Crystal record: AgAuCuSn (P3m1)

The starting structure is that of Ag3Sn (P-6m2), with 1/3 of the Ag replaced by Au and 1/3 of the Ag replaced by Cu in one ordered arrangement.

How was it computed?
PBEsol: plane-wave DFT (VASP), gave the structure
PET-MAD-S 1.6: machine-learned potential, relaxed for itself

Computing times, on virtual CPUs of a shared server
Method | k-points | One run
PBEsol (VASP) | 14×14×4 | not given
r2SCAN+D3(BJ) (GPAW) | 14×14×4 | 2.7 min on 4 CPUs
PET-MAD-S 1.6 | n/a | under 1 s on 1 CPU
One run is the wall time to compute the 4-atom cell from scratch, at fixed geometry with those k-points, plus any analysis of its bands, orbitals and charges, which differs between methods.

A machine-learned potential finds that this structure, once disturbed, distorts and gains at least 94 meV per atom. The density of states is a broadened average over interpolated bands, and can be 20% or more from the value at the Fermi level itself. The Fermi velocity is from interpolated bands, which at times puts it 10 to 20% too low.

Where are the atoms?
data_AgAuCuSn
_symmetry_space_group_name_H-M 'P3m1'
_symmetry_Int_Tables_number 156
_cell_length_a 3.025
_cell_length_b 3.025
_cell_length_c 8.83
_cell_angle_alpha 90
_cell_angle_beta 90
_cell_angle_gamma 120
loop_
_atom_site_label
_atom_site_fract_x
_atom_site_fract_y
_atom_site_fract_z
Cu1 0 0 0.7407
Ag1 0.3333 0.6667 0.5159
Sn1 0.3333 0.6667 0.9837
Au1 0 0 0.2596

What is known of its stability?
At 0 K, PET-MAD-S 1.6 finds it unstable, with imaginary vibration in a supercell of 64 atoms (down to 52i cm⁻¹). In PBEsol it is unstable against its elements.

What does the calculation predict?
Property | PBEsol | PET-MAD-S 1.6
Formation energy (eV/atom) | 0.143 | 0.194
Volume per atom (Å³) | 17.50 | 18.09
Bulk modulus (GPa) | n/a | 97
Density of states at E_F (states/eV per atom) | 0.34 | n/a
Mean Fermi velocity (10⁵ m/s) | 9.5 | n/a

It has no band gap in PBEsol. With 19×19×6 k-points in place of 14×14×4, PBEsol gives a mean Fermi velocity of 10.4 × 10⁵ m/s.